Relaxed structures: LuNiBi

In LuNiBi, every Ni atom was replaced by Pd or Pt. Each began in the structure of LuNiBi, and the atoms and the lattice relaxed within its symmetry.

LuNiBi (F-43m), relaxed in r2SCAN (VASP):
{"group": "F-43m", "cell": {"a": 6.361}, "sites": [["Bi", "4a", 0, 0, 0], ["Lu", "4b", 0, 0, 0.5], ["Ni", "4c", 0.25, 0.25, 0.25]]}

LuNiBi (F-43m), relaxed in rev-vdW-DF2 (CP2K):
{"group": "F-43m", "cell": {"a": 6.398}, "sites": [["Bi", "4a", 0, 0, 0], ["Lu", "4b", 0, 0, 0.5], ["Ni", "4c", 0.25, 0.25, 0.25]]}

LuPdBi (F-43m), relaxed in r2SCAN (VASP):
{"group": "F-43m", "cell": {"a": 6.615}, "sites": [["Bi", "4a", 0, 0, 0], ["Lu", "4b", 0, 0, 0.5], ["Pd", "4c", 0.25, 0.25, 0.25]]}

LuPdBi (F-43m), relaxed in rev-vdW-DF2 (CP2K):
{"group": "F-43m", "cell": {"a": 6.65}, "sites": [["Bi", "4a", 0, 0, 0], ["Lu", "4b", 0, 0, 0.5], ["Pd", "4c", 0.25, 0.25, 0.25]]}

LuPtBi (F-43m), relaxed in rev-vdW-DF2 (CP2K):
{"group": "F-43m", "cell": {"a": 6.667}, "sites": [["Bi", "4a", 0, 0, 0], ["Lu", "4b", 0, 0, 0.5], ["Pt", "4c", 0.25, 0.25, 0.25]]}

LuPdBi (F-43m), held on the lattice of LuNiBi, relaxed in r2SCAN (VASP):
{"group": "F-43m", "cell": {"a": 6.361}, "sites": [["Bi", "4a", 0, 0, 0], ["Lu", "4b", 0, 0, 0.5], ["Pd", "4c", 0.25, 0.25, 0.25]]}

LuPdBi (F-43m), held on the lattice of LuNiBi, relaxed in PBEsol (GPAW):
{"group": "F-43m", "cell": {"a": 6.304}, "sites": [["Bi", "4a", 0, 0, 0], ["Lu", "4b", 0, 0, 0.5], ["Pd", "4c", 0.25, 0.25, 0.25]]}

LuPdBi (F-43m), held on the lattice of LuNiBi, relaxed in rev-vdW-DF2 (CP2K):
{"group": "F-43m", "cell": {"a": 6.397}, "sites": [["Bi", "4a", 0, 0, 0], ["Lu", "4b", 0, 0, 0.5], ["Pd", "4c", 0.25, 0.25, 0.25]]}
